La4AlGa3O12 (R-3)

This crystal was derived from LaGaO3 (R3c) by replacing 25% of the Ga by Al in an ordered pattern.

How was it computed?
PBEsol: plane-wave DFT (Quantum ESPRESSO), gave the structure
MACE-MPA-0: machine-learned potential, relaxed for itself
PBE+D3(BJ): plane-wave DFT (VASP), at the PBEsol geometry

Computing times, on virtual CPUs of a shared server
Method | k-points | One run
PBEsol (Quantum ESPRESSO) | 5×5×5 | 3.9 min on 8 CPUs
PBE+D3(BJ) (VASP) | 5×5×5 | not given
MACE-MPA-0 | n/a | 1 s on 1 CPU
One run is the wall time to compute the 20-atom cell from scratch, at fixed geometry with those k-points, plus any analysis of its bands, orbitals and charges, which differs between methods.

Where are the atoms?
{"space_group": "R-3 (No. 148, hexagonal axes)", "abc_angstrom": [5.484, 5.484, 26.463], "angles": [90, 90, 120], "sites": [["O", "18f", 0.3262, 0.221, 0.0406], ["O", "18f", 0, 0.4386, 0.1245], ["Al", "3a", 0, 0, 0], ["Ga", "3b", 0, 0, 0.5], ["Ga", "6c", 0, 0, 0.2513], ["La", "6c", 0, 0, 0.1247], ["La", "6c", 0, 0, 0.375]]}

What does the calculation predict?
Method | Band gap (eV) | Formation energy (eV/atom) | Volume per atom (Å³) | Bulk modulus (GPa)
PBEsol | 4.20 | −2.936 | 11.49 | n/a
MACE-MPA-0 | n/a | −2.992 | 11.89 | 176
PBE+D3(BJ) | 4.24 | n/a | n/a | n/a

In PBEsol the gap is indirect; the valence edge is mainly O p; the conduction edge is mainly Ga s and O s. The hybrid HSE06@PBE in the program GPAW has no result, as it didn't converge within the allowed steps.

What is known of its stability?
At 0 K, MACE-MPA-0 finds no imaginary vibration in a supercell of 80 atoms. Its PBEsol energy of mixing from LaGaO3 and LaAlO3 in the R-3c structure is +4 meV/atom.